Relaxed structures: NbTa2O6

Films of NbTa2O6 with (10-10) faces were cut to different thicknesses. Each has the bulk's composition, and bare surfaces. Indices refer to the conventional cell of the ordered crystal (P-3m1). On the cubic axes of the simpler crystal in which Ta and Nb aren't told apart, (10-10) is of the type {211}. The in-plane lattice was held at the bulk's, and all atoms relaxed.

The (10-10) surface of NbTa2O6 (P-3m1), 6.3 Å film, relaxed in PBE:
18
Lattice="8.2054 0 0 0 3.6261 0 0 0 18.2349" pbc="T T F"
O 7.783 0 6.28
O 3.881 0 6.494
Ta 5.981 0 6.92
O 5.903 1.813 7.331
O 2.021 1.813 7.353
Nb 8.199 1.813 7.646
Ta 2.928 0 8.053
O 0.836 0 8.641
O 4.874 0 8.874
O 3.331 1.813 9.361
O 7.37 1.813 9.594
Ta 5.278 1.813 10.182
Nb 0.006 0 10.589
O 2.303 0 10.904
O 6.184 0 10.881
Ta 2.224 1.813 11.315
O 4.324 1.813 11.741
O 0.422 1.813 11.955

The (10-10) surface of NbTa2O6 (P-3m1), 9.4 Å film, relaxed in PBE:
27
Lattice="8.2054 0 0 0 3.6261 0 0 0 21.3759" pbc="T T F"
O 3.815 0 6.346
O 7.645 0 6.318
Ta 5.807 0 6.898
O 1.935 1.813 7.196
O 5.868 1.813 7.427
Nb 8.149 1.813 7.648
Ta 2.794 0 7.933
O 0.804 0 8.548
O 4.675 0 8.711
O 3.139 1.813 9.28
O 7.722 1.813 9.601
Ta 5.172 1.813 9.98
O 6.177 0 10.488
Nb 0 0 10.688
O 2.028 0 10.888
Ta 3.034 1.813 11.396
O 0.483 1.813 11.775
O 5.066 1.813 12.096
O 3.53 0 12.665
O 7.402 0 12.828
Ta 5.411 0 13.443
Nb 0.057 1.813 13.728
O 2.338 1.813 13.949
O 6.271 1.813 14.18
Ta 2.399 0 14.477
O 4.39 0 15.03
O 0.561 0 15.058

The (10-10) surface of NbTa2O6 (P-3m1), 12.6 Å film, relaxed in PBE:
36
Lattice="8.2054 0 0 0 3.6261 0 0 0 24.5169" pbc="T T F"
O 7.977 0 6.085
O 4.024 0 6.485
Ta 6.181 0 6.705
O 6.054 1.813 7.135
O 2.126 1.813 7.259
Nb 0.158 1.813 7.505
Ta 3.076 0 8.031
O 0.973 0 8.563
O 5.238 0 8.77
O 3.665 1.813 9.046
O 7.455 1.813 9.381
Ta 5.532 1.813 9.84
Nb 0.382 0 10.636
O 2.588 0 10.626
O 6.321 0 10.934
O 0.387 1.813 11.602
Ta 2.506 1.813 11.606
O 4.678 1.813 11.558
Ta 5.699 0 12.911
O 7.818 0 12.915
O 3.527 0 12.959
O 1.884 1.813 13.583
O 5.618 1.813 13.891
Nb 7.824 1.813 13.881
Ta 2.673 0 14.677
O 0.75 0 15.136
O 4.541 0 15.471
O 2.967 1.813 15.747
O 7.233 1.813 15.954
Ta 5.129 1.813 16.486
Nb 8.047 0 17.012
O 6.08 0 17.258
O 2.151 0 17.382
Ta 2.025 1.813 17.812
O 4.181 1.813 18.032
O 0.228 1.813 18.432
